Relaxed structures: Fe2CoGe

In Fe2CoGe, a fraction x of the Ge atoms was replaced by Si. Every composition used one cell of 12 atoms with 3 of these sites, and the atoms and the lattice relaxed.

Fe2CoGe (C2/m), spin-polarized, relaxed in r2SCAN:
{"group": "C2/m", "cell": {"a": 5.107, "b": 5.108, "c": 3.749, "beta": 90.05}, "sites": [["Co", "2a", 0, 0, 0], ["Fe", "4f", 0.25, 0.25, 0.5], ["Ge", "2b", 0, 0.5, 0]]}

Fe2CoGe (started in C2/m), spin-polarized, relaxed in PBEsol (doubtful: it relaxed to a cell whose proportions differ from the given one's by over 8%):
{"group": "P4/mmm", "cell": {"a": 3.479, "c": 3.738}, "sites": [["Co", "1a", 0, 0, 0], ["Fe", "2e", 0, 0.5, 0.5], ["Ge", "1c", 0.5, 0.5, 0]]}

Fe2CoGe (C2/m), spin-polarized, relaxed in r2SCAN+rVV10:
{"group": "C2/m", "cell": {"a": 5.083, "b": 5.084, "c": 3.739, "beta": 90.02}, "sites": [["Co", "2a", 0, 0, 0], ["Fe", "4f", 0.25, 0.25, 0.5], ["Ge", "2b", 0, 0.5, 0]]}

Fe2CoGe (C2/m), spin-polarized, relaxed in HSE06:
{"group": "C2/m", "cell": {"a": 5.207, "b": 5.199, "c": 3.797, "beta": 90.05}, "sites": [["Co", "2a", 0, 0, 0], ["Fe", "4f", 0.25, 0.25, 0.5], ["Ge", "2b", 0, 0.5, 0]]}

Fe2CoGe (C2/m), spin-polarized, relaxed in HSE12s:
{"group": "C2/m", "cell": {"a": 5.319, "b": 5.321, "c": 3.839, "beta": 90.15}, "sites": [["Co", "2a", 0, 0, 0], ["Fe", "4f", 0.25, 0.25, 0.5], ["Ge", "2b", 0, 0.5, 0]]}

Fe6Co3SiGe2 (C2/m), spin-polarized, relaxed in PBEsol (doubtful: it relaxed to a cell whose proportions differ from the given one's by over 8%):
{"group": "C2/m", "cell": {"a": 8.905, "b": 4.888, "c": 6.141, "beta": 93.98}, "sites": [["Co", "2c", 0, 0, 0.5], ["Co", "4i", 0.1637, 0.5, 0.8269], ["Fe", "4f", 0.25, 0.25, 0.5], ["Fe", "8j", 0.0831, 0.2519, 0.1694], ["Ge", "4i", 0.1669, 0, 0.8366], ["Si", "2d", 0, 0.5, 0.5]]}

Fe6Co3SiGe2 (C2/m), spin-polarized, relaxed in r2SCAN+rVV10:
{"group": "C2/m", "cell": {"a": 9.001, "b": 5.028, "c": 6.259, "beta": 92.55}, "sites": [["Co", "2c", 0, 0, 0.5], ["Co", "4i", 0.1651, 0.5, 0.8284], ["Fe", "4f", 0.25, 0.25, 0.5], ["Fe", "8j", 0.082, 0.2517, 0.1703], ["Ge", "4i", 0.1678, 0, 0.8376], ["Si", "2d", 0, 0.5, 0.5]]}

Fe6Co3SiGe2 (C2/m), spin-polarized, relaxed in HSE06:
{"group": "C2/m", "cell": {"a": 9.152, "b": 5.171, "c": 6.404, "beta": 91.63}, "sites": [["Co", "2c", 0, 0, 0.5], ["Co", "4i", 0.1659, 0.5, 0.8305], ["Fe", "4f", 0.25, 0.25, 0.5], ["Fe", "8j", 0.0825, 0.2526, 0.1699], ["Ge", "4i", 0.1667, 0, 0.8365], ["Si", "2d", 0, 0.5, 0.5]]}

Fe6Co3SiGe2 (C2/m), spin-polarized, relaxed in HSE12s:
{"group": "C2/m", "cell": {"a": 9.277, "b": 5.304, "c": 6.522, "beta": 90.64}, "sites": [["Co", "2c", 0, 0, 0.5], ["Co", "4i", 0.1676, 0.5, 0.8251], ["Fe", "4f", 0.25, 0.25, 0.5], ["Fe", "8j", 0.0826, 0.2529, 0.1692], ["Ge", "4i", 0.167, 0, 0.8367], ["Si", "2d", 0, 0.5, 0.5]]}

Fe6Co3Si2Ge (C2/m), spin-polarized, relaxed in PBEsol (doubtful: it relaxed to a cell whose proportions differ from the given one's by over 8%):
{"group": "C2/m", "cell": {"a": 8.857, "b": 4.855, "c": 6.105, "beta": 94.1}, "sites": [["Co", "2b", 0, 0.5, 0], ["Co", "4i", 0.1694, 0, 0.339], ["Fe", "4e", 0.25, 0.25, 0], ["Fe", "8j", 0.0833, 0.2518, 0.6644], ["Ge", "2a", 0, 0, 0], ["Si", "4i", 0.1667, 0.5, 0.331]]}

Fe2CoSi (C2/m), spin-polarized, relaxed in r2SCAN:
{"group": "C2/m", "cell": {"a": 4.909, "b": 4.909, "c": 3.72, "beta": 90.03}, "sites": [["Co", "2a", 0, 0, 0], ["Fe", "4f", 0.25, 0.25, 0.5], ["Si", "2b", 0, 0.5, 0]]}

Fe2CoSi (started in C2/m), spin-polarized, relaxed in PBEsol (doubtful: it relaxed to a cell whose proportions differ from the given one's by over 8%):
{"group": "P4/mmm", "cell": {"a": 3.409, "c": 3.685}, "sites": [["Co", "1a", 0, 0, 0], ["Fe", "2e", 0, 0.5, 0.5], ["Si", "1c", 0.5, 0.5, 0]]}

Fe2CoSi (started in C2/m), spin-polarized, relaxed in r2SCAN+rVV10:
{"group": "P4/mmm", "cell": {"a": 3.451, "c": 3.712}, "sites": [["Co", "1a", 0, 0, 0], ["Fe", "2e", 0, 0.5, 0.5], ["Si", "1c", 0.5, 0.5, 0]]}

Fe2CoSi (started in C2/m), spin-polarized, relaxed in HSE06 (doubtful):
{"group": "Cmmm", "cell": {"a": 5.112, "b": 5.118, "c": 3.724}, "sites": [["Co", "2a", 0, 0, 0], ["Fe", "4f", 0.25, 0.25, 0.5], ["Si", "2b", 0, 0.5, 0]]}
